Relaxed structures: HfZrO4

Biaxial strain was applied to HfZrO4 in the (001) plane. Positive strain is tensile. The atoms and the rest of the lattice relaxed, so that the only stress is the imposed one.

HfZrO4 (P-4m2), relaxed in rev-vdW-DF2 (CP2K):
{"group": "P-4m2", "cell": {"a": 3.591, "c": 5.205}, "sites": [["Hf", "1a", 0, 0, 0], ["O", "2g", 0, 0.5, 0.1963], ["O", "2g", 0, 0.5, 0.7023], ["Zr", "1c", 0.5, 0.5, 0.5]]}

HfZrO4 (P-4m2), -1.2% biaxial strain in the (001) plane, relaxed in PBEsol (VASP):
{"group": "P-4m2", "cell": {"a": 3.526, "c": 5.182}, "sites": [["Hf", "1a", 0, 0, 0], ["O", "2g", 0, 0.5, 0.2016], ["O", "2g", 0, 0.5, 0.706], ["Zr", "1c", 0.5, 0.5, 0.5]]}

HfZrO4 (P-4m2), -1.2% biaxial strain in the (001) plane, relaxed in r2SCAN (VASP):
{"group": "P-4m2", "cell": {"a": 3.538, "c": 5.226}, "sites": [["Hf", "1a", 0, 0, 0], ["O", "2g", 0, 0.5, 0.1965], ["O", "2g", 0, 0.5, 0.7015], ["Zr", "1c", 0.5, 0.5, 0.5]]}

HfZrO4 (P-4m2), -1.2% biaxial strain in the (001) plane, relaxed in rev-vdW-DF2 (CP2K):
{"group": "P-4m2", "cell": {"a": 3.548, "c": 5.231}, "sites": [["Hf", "1a", 0, 0, 0], ["O", "2g", 0, 0.5, 0.1977], ["O", "2g", 0, 0.5, 0.7041], ["Zr", "1c", 0.5, 0.5, 0.5]]}

HfZrO4 (P-4m2), +1.2% biaxial strain in the (001) plane, relaxed in PBEsol (VASP):
{"group": "P-4m2", "cell": {"a": 3.612, "c": 5.13}, "sites": [["Hf", "1a", 0, 0, 0], ["O", "2g", 0, 0.5, 0.1984], ["O", "2g", 0, 0.5, 0.7026], ["Zr", "1c", 0.5, 0.5, 0.5]]}

HfZrO4 (P-4m2), +1.2% biaxial strain in the (001) plane, relaxed in r2SCAN (VASP):
{"group": "P-4m2", "cell": {"a": 3.624, "c": 5.171}, "sites": [["Hf", "1a", 0, 0, 0], ["O", "2g", 0, 0.5, 0.1938], ["O", "2g", 0, 0.5, 0.6986], ["Zr", "1c", 0.5, 0.5, 0.5]]}

HfZrO4 (P-4m2), +1.2% biaxial strain in the (001) plane, relaxed in rev-vdW-DF2 (CP2K):
{"group": "P-4m2", "cell": {"a": 3.634, "c": 5.181}, "sites": [["Hf", "1a", 0, 0, 0], ["O", "2g", 0, 0.5, 0.1947], ["O", "2g", 0, 0.5, 0.7006], ["Zr", "1c", 0.5, 0.5, 0.5]]}

HfZrO4 (P-4m2), +2.4% biaxial strain in the (001) plane, relaxed in PBEsol (VASP):
{"group": "P-4m2", "cell": {"a": 3.655, "c": 5.108}, "sites": [["Hf", "1a", 0, 0, 0], ["O", "2g", 0, 0.5, 0.1964], ["O", "2g", 0, 0.5, 0.7005], ["Zr", "1c", 0.5, 0.5, 0.5]]}

HfZrO4 (P-4m2), +2.4% biaxial strain in the (001) plane, relaxed in r2SCAN (VASP):
{"group": "P-4m2", "cell": {"a": 3.667, "c": 5.152}, "sites": [["Hf", "1a", 0, 0, 0], ["O", "2g", 0, 0.5, 0.1914], ["O", "2g", 0, 0.5, 0.6962], ["Zr", "1c", 0.5, 0.5, 0.5]]}

HfZrO4 (P-4m2), +2.4% biaxial strain in the (001) plane, relaxed in rev-vdW-DF2 (CP2K):
{"group": "P-4m2", "cell": {"a": 3.677, "c": 5.161}, "sites": [["Hf", "1a", 0, 0, 0], ["O", "2g", 0, 0.5, 0.1926], ["O", "2g", 0, 0.5, 0.6986], ["Zr", "1c", 0.5, 0.5, 0.5]]}

HfZrO4 (P-4m2), +2.4% biaxial strain in the (001) plane, other dimensions held, relaxed in PBEsol (VASP):
{"group": "P-4m2", "cell": {"a": 3.655, "c": 5.154}, "sites": [["Hf", "1a", 0, 0, 0], ["O", "2g", 0, 0.5, 0.1935], ["O", "2g", 0, 0.5, 0.6977], ["Zr", "1c", 0.5, 0.5, 0.5]]}

HfZrO4 (P-4m2), +2.4% biaxial strain in the (001) plane, other dimensions held, relaxed in r2SCAN (VASP):
{"group": "P-4m2", "cell": {"a": 3.667, "c": 5.196}, "sites": [["Hf", "1a", 0, 0, 0], ["O", "2g", 0, 0.5, 0.1884], ["O", "2g", 0, 0.5, 0.6932], ["Zr", "1c", 0.5, 0.5, 0.5]]}

HfZrO4 (P-4m2), +2.4% biaxial strain in the (001) plane, other dimensions held, relaxed in rev-vdW-DF2 (CP2K):
{"group": "P-4m2", "cell": {"a": 3.677, "c": 5.205}, "sites": [["Hf", "1a", 0, 0, 0], ["O", "2g", 0, 0.5, 0.1898], ["O", "2g", 0, 0.5, 0.6962], ["Zr", "1c", 0.5, 0.5, 0.5]]}
